SrCa2Cu9 (C2/m)

The starting structure is a calculated one from the Alexandria database (agm003538304).

r2SCAN: meta-GGA DFT (our DFT code), gave the structure
HSE06: hybrid DFT (our DFT code), at the r2SCAN geometry
PBEsol: plane-wave DFT (our DFT code), relaxed for itself
PET-MAD-S 1.6: machine-learned potential, relaxed for itself

Computing times, on virtual CPUs of a shared AMD EPYC server
Method | k-points | One run
r2SCAN (our DFT code) | 7×7×4 | 2.6 min on 1 CPU
r2SCAN (VASP) | 7×7×4 | not given
PBEsol (our DFT code) | 7×7×4 | 85 s on 1 CPU
r2SCAN+D3(BJ) (our DFT code) | 7×7×4 | 90 s on 1 CPU
HSE06 (our DFT code) | 7×7×4 | 3.2 min on 8 CPUs
HISS (our DFT code) | 7×7×4 | 98 s on 8 CPUs
PET-MAD-S 1.6 | n/a | under 1 s on 1 CPU
One run is the wall time to compute the 12-atom cell from scratch, at fixed geometry with those k-points, plus any analysis of its bands, orbitals and charges, which differs between methods.

To within 0.02 Å, the relaxed crystal has the higher symmetry R-3m. In a test of crystals so near a higher symmetry, about one in twenty had stopped over 1 meV per atom short of its minimum. HSE06 tends to make a metal's bands too wide and its moments too large, so a GGA is often nearer to measurement. The density of states is a broadened average over interpolated bands, and can be 20% or more from the value at the Fermi level itself.

The crystal is monoclinic, C2/m (No. 12), with a = 9.077 Å, b = 5.232 Å, c = 8.793 Å, β = 110.2°. Its sites are Ca 4i (0.143, 0, 0.429); Cu 2d (0, 1/2, 1/2), 4i (0.669, 0, 0.006), 4i (0.579, 0, 0.244), 8j (0.333, 0.246, 0.244); Sr 2a (0, 0, 0).

At 0 K, PBEsol finds no imaginary vibration at the zone centre.

Property | r2SCAN | HSE06 | PBEsol | PET-MAD-S 1.6
Formation energy (eV/atom) | −0.067 | n/a | −0.070 | −0.081
Volume per atom (Å³) | 16.33 | n/a | 15.93 | 16.23
Bulk modulus (GPa) | n/a | n/a | 83 | 71
Density of states within 0.4 eV of E_F (states/eV per atom) | 0.42 | 0.33 | 0.45 | n/a
Shear modulus (GPa) | n/a | n/a | 28 | 27
Debye temperature from elasticity (K) | n/a | n/a | 276 | 272
Highest phonon at Γ (cm⁻¹) | n/a | n/a | 231 | 226

It has no band gap in r2SCAN. It has none in HSE06 or HISS either.